Relaxed structures: Pb4Cd2Se3Te3

One point defect at a time was put into Pb4Cd2Se3Te3: Te vacancy (site 3 of 3); Pb vacancy (site 2 of 4). The perfect cell has 36 atoms. Its lattice was held, and the atoms relaxed.

Pb4Cd2Se3Te3 (Cm), relaxed in r2SCAN:
{"group": "Cm", "cell": {"a": 14.525, "b": 4.397, "c": 12.376, "beta": 115.1}, "sites": [["Cd", "2a", 0.1862, 0.5, 0.1074], ["Cd", "2a", 0.3275, 0, 0.4033], ["Pb", "2a", 0.005, 0, 0.2574], ["Pb", "2a", 0.1477, 0.5, 0.5694], ["Pb", "2a", 0.3436, 0, 0.9252], ["Pb", "2a", 0.4964, 0.5, 0.7393], ["Se", "2a", 0.175, 0.5, 0.3304], ["Se", "2a", 0.3299, 0, 0.1764], ["Se", "2a", 0.4745, 0.5, 0.4857], ["Te", "2a", 0.0238, 0, 0.0124], ["Te", "2a", 0.1705, 0.5, 0.845], ["Te", "2a", 0.32, 0, 0.648]]}

Pb4Cd2Se3Te3 (Cm), relaxed in PBEsol:
{"group": "Cm", "cell": {"a": 14.296, "b": 4.347, "c": 12.219, "beta": 115.08}, "sites": [["Cd", "2a", 0.1876, 0.5, 0.1074], ["Cd", "2a", 0.3257, 0, 0.4027], ["Pb", "2a", 0.0048, 0, 0.2573], ["Pb", "2a", 0.1449, 0.5, 0.5693], ["Pb", "2a", 0.345, 0, 0.9249], ["Pb", "2a", 0.4955, 0.5, 0.7393], ["Se", "2a", 0.176, 0.5, 0.331], ["Se", "2a", 0.3315, 0, 0.1759], ["Se", "2a", 0.4726, 0.5, 0.4849], ["Te", "2a", 0.0266, 0, 0.013], ["Te", "2a", 0.1707, 0.5, 0.8466], ["Te", "2a", 0.3191, 0, 0.6477]]}

Pb4Cd2Se3Te3 (Cm), relaxed in r2SCAN+rVV10:
{"group": "Cm", "cell": {"a": 14.426, "b": 4.369, "c": 12.301, "beta": 115.17}, "sites": [["Cd", "2a", 0.1871, 0.5, 0.1069], ["Cd", "2a", 0.3266, 0, 0.4033], ["Pb", "2a", 0.0051, 0, 0.2575], ["Pb", "2a", 0.1463, 0.5, 0.569], ["Pb", "2a", 0.3443, 0, 0.9256], ["Pb", "2a", 0.4959, 0.5, 0.7393], ["Se", "2a", 0.1755, 0.5, 0.3305], ["Se", "2a", 0.3311, 0, 0.1762], ["Se", "2a", 0.4735, 0.5, 0.4854], ["Te", "2a", 0.0248, 0, 0.0128], ["Te", "2a", 0.1706, 0.5, 0.8452], ["Te", "2a", 0.3193, 0, 0.6482]]}

A neutral Te vacancy (site 3 of 3) in Pb4Cd2Se3Te3 (Cm), 36-atom cell, relaxed in r2SCAN:
35
Lattice="7.2626 -6.5956 0.0102 7.2626 6.5956 0.0102 -5.2662 0 11.1997" pbc="T T T"
Te 0.301 -0.023 0.123
Te 7.563 2.221 0.133
Te 7.584 -2.199 0.175
Cd 9.318 0.053 1.184
Cd 2.056 2.146 1.173
Cd 2.129 -2.199 1.256
Se 3.975 4.397 1.945
Se 3.905 -4.329 1.979
Se 3.905 -0.068 1.979
Pb 5.859 -2.199 2.916
Pb 5.924 2.328 2.897
Pb 5.924 6.466 2.897
Se 0.726 -2.199 3.705
Se 8.238 0.003 3.766
Se 0.976 2.195 3.756
Cd 9.831 -2.199 4.251
Cd 2.648 0.045 4.569
Cd 9.91 2.153 4.58
Se 4.222 -2.199 5.405
Se 11.754 0.059 5.532
Se 4.491 2.139 5.521
Pb 6.367 -4.474 6.45
Pb 6.367 0.077 6.45
Pb 6.468 4.397 6.476
Te 1.273 0.061 7.3
Te 8.536 2.138 7.31
Pb 3.32 -2.199 8.337
Pb 3.083 2.502 8.332
Pb 3.083 6.293 8.332
Te 5.292 0.034 9.428
Te -1.971 2.165 9.418
Te -1.932 -2.199 9.475
Pb 0.221 4.397 9.938
Pb 0.106 -4.416 10.432
Pb 0.106 0.019 10.432

A neutral Te vacancy (site 3 of 3) in Pb4Cd2Se3Te3 (Cm), 36-atom cell, relaxed in PBEsol:
35
Lattice="7.1478 -6.52 0.0062 7.1478 6.52 0.0062 -5.1889 0 11.062" pbc="T T T"
Te 0.304 -0.034 0.143
Te 7.452 2.208 0.149
Te 7.483 -2.173 0.163
Cd 2.14 -2.173 1.238
Cd 9.232 0.046 1.181
Cd 2.085 2.127 1.175
Se 3.904 4.347 1.868
Se 3.848 -4.338 1.959
Se 3.848 -0.009 1.959
Pb 5.889 -2.173 2.878
Pb 5.854 2.246 2.855
Pb 5.854 6.447 2.855
Se 0.776 -2.173 3.683
Se 8.033 -0.04 3.722
Se 0.885 2.213 3.716
Cd 9.793 -2.173 4.277
Cd 2.575 0.02 4.481
Cd 9.723 2.153 4.487
Se 4.197 -2.173 5.345
Se 11.476 0.025 5.442
Se 4.328 2.149 5.436
Pb 6.252 -4.374 6.356
Pb 6.252 0.027 6.356
Pb 6.311 4.347 6.388
Te 1.233 0.053 7.191
Te 8.381 2.12 7.197
Pb 3.269 -2.173 8.199
Pb 3.017 2.453 8.206
Pb 3.017 6.241 8.206
Te 5.143 0.078 9.314
Te -2.005 2.095 9.307
Te -1.92 -2.173 9.392
Pb 0.153 4.347 9.869
Pb 0.141 -4.363 10.274
Pb 0.141 0.017 10.274

A neutral Te vacancy (site 3 of 3) in Pb4Cd2Se3Te3 (Cm), 36-atom cell, relaxed in r2SCAN+rVV10:
35
Lattice="7.2131 -6.5538 0.0048 7.2131 6.5538 0.0048 -5.2386 0 11.1294" pbc="T T T"
Te 0.294 -0.023 0.135
Te 7.507 2.208 0.14
Te 7.533 -2.185 0.168
Cd 2.142 -2.185 1.232
Cd 9.308 0.045 1.18
Cd 2.095 2.14 1.175
Se 3.941 4.369 1.918
Se 3.88 -4.349 1.974
Se 3.88 -0.021 1.974
Pb 5.924 -2.185 2.903
Pb 5.893 2.274 2.866
Pb 5.893 6.465 2.866
Se 0.77 -2.185 3.691
Se 8.128 -0.037 3.738
Se 0.915 2.221 3.733
Cd 9.851 -2.185 4.299
Cd 2.597 0.019 4.518
Cd 9.81 2.165 4.522
Se 4.229 -2.185 5.384
Se 11.611 0.036 5.479
Se 4.398 2.148 5.474
Pb 6.314 -4.409 6.397
Pb 6.314 0.04 6.397
Pb 6.386 4.369 6.419
Te 1.243 0.057 7.245
Te 8.456 2.128 7.249
Pb 3.29 -2.185 8.258
Pb 3.038 2.478 8.255
Pb 3.038 6.26 8.255
Te -1.936 -2.185 9.427
Te 5.22 0.05 9.363
Te -1.993 2.134 9.358
Pb 0.191 4.369 9.872
Pb 0.116 -4.385 10.35
Pb 0.116 0.015 10.35

A neutral Pb vacancy (site 2 of 4) in Pb4Cd2Se3Te3 (Cm), 36-atom cell, relaxed in r2SCAN:
35
Lattice="7.2626 -6.5956 0.0102 7.2626 6.5956 0.0102 -5.2662 0 11.1997" pbc="T T T"
Te 7.477 -2.325 0.114
Te 0.284 0 0.118
Te 7.477 2.325 0.114
Cd 9.448 0 1.133
Cd 2.146 -2.173 1.239
Cd 2.146 2.173 1.239
Se 3.961 -4.188 1.924
Se 3.961 4.188 1.924
Se 3.797 0 2.046
Pb 5.951 -2.274 2.926
Pb -1.215 0 2.89
Pb 5.951 2.274 2.926
Se 8.464 0 3.556
Se 0.677 -2.139 3.704
Se 0.677 2.139 3.704
Cd 9.938 -2.077 4.556
Cd 2.749 0 4.612
Cd 9.938 2.077 4.556
Se 4.211 -2.437 5.401
Se 4.211 2.437 5.401
Se 11.825 0 5.557
Pb 6.445 -4.357 6.394
Pb 6.445 4.357 6.394
Te 8.427 -2.043 7.295
Te 1.353 0 7.272
Te 8.427 2.043 7.295
Pb 3.207 -2.398 8.195
Pb 3.207 2.398 8.195
Pb 10.548 0 8.28
Te -1.908 -2.164 9.466
Te -1.908 2.164 9.466
Te 5.109 0 9.679
Pb 0.041 -4.439 10.381
Pb 0.165 0 10.431
Pb 0.041 4.439 10.381

A neutral Pb vacancy (site 2 of 4) in Pb4Cd2Se3Te3 (Cm), 36-atom cell, relaxed in PBEsol:
35
Lattice="7.1478 -6.52 0.0062 7.1478 6.52 0.0062 -5.1889 0 11.062" pbc="T T T"
Te 7.397 -2.282 0.116
Te 0.323 0 0.138
Te 7.397 2.282 0.116
Cd 9.333 0 1.083
Cd 2.133 -2.159 1.226
Cd 2.133 2.159 1.226
Se 3.895 -4.2 1.91
Se 3.895 4.2 1.91
Se 3.79 0 2.018
Pb 5.88 -2.225 2.886
Pb -1.235 0 2.852
Pb 5.88 2.225 2.886
Se 8.267 0 3.481
Se 0.709 -2.119 3.677
Se 0.709 2.119 3.677
Cd 9.721 -2.083 4.492
Cd 9.721 2.083 4.492
Cd 2.686 0 4.552
Se 4.133 -2.393 5.32
Se 4.133 2.393 5.32
Se 11.574 0 5.455
Pb 6.314 -4.306 6.323
Pb 6.314 4.306 6.323
Te 8.264 -2.006 7.187
Te 1.292 0 7.182
Te 8.264 2.006 7.187
Pb 3.149 -2.355 8.1
Pb 3.149 2.355 8.1
Pb 10.393 0 8.189
Te -1.904 -2.15 9.371
Te -1.904 2.15 9.371
Te 5.037 0 9.482
Pb 0.064 -4.397 10.247
Pb 0.064 4.397 10.247
Pb 0.173 0 10.296

A neutral Pb vacancy (site 2 of 4) in Pb4Cd2Se3Te3 (Cm), 36-atom cell, relaxed in r2SCAN+rVV10:
35
Lattice="7.2131 -6.5538 0.0048 7.2131 6.5538 0.0048 -5.2386 0 11.1294" pbc="T T T"
Te 7.435 -2.293 0.126
Te 0.294 0 0.124
Te 7.435 2.293 0.126
Cd 9.428 0 1.085
Cd 2.145 -2.172 1.228
Cd 2.145 2.172 1.228
Se 3.937 -4.207 1.923
Se 3.937 4.207 1.923
Se 3.802 0 2.029
Pb 5.935 -2.227 2.916
Pb -1.228 0 2.869
Pb 5.935 2.227 2.916
Se 8.357 0 3.501
Se 0.707 -2.132 3.695
Se 0.707 2.132 3.695
Cd 9.835 -2.102 4.507
Cd 9.835 2.102 4.507
Cd 2.716 0 4.586
Se 4.191 -2.386 5.382
Se 4.191 2.386 5.382
Se 11.688 0 5.486
Pb 6.377 -4.326 6.355
Pb 6.377 4.326 6.355
Te 8.342 -2.023 7.225
Te 1.302 0 7.236
Te 8.342 2.023 7.225
Pb 3.172 -2.364 8.149
Pb 3.172 2.364 8.149
Pb 10.473 0 8.22
Te -1.924 -2.16 9.417
Te -1.924 2.16 9.417
Te 5.093 0 9.524
Pb 0.055 -4.413 10.297
Pb 0.055 4.413 10.297
Pb 0.151 0 10.366
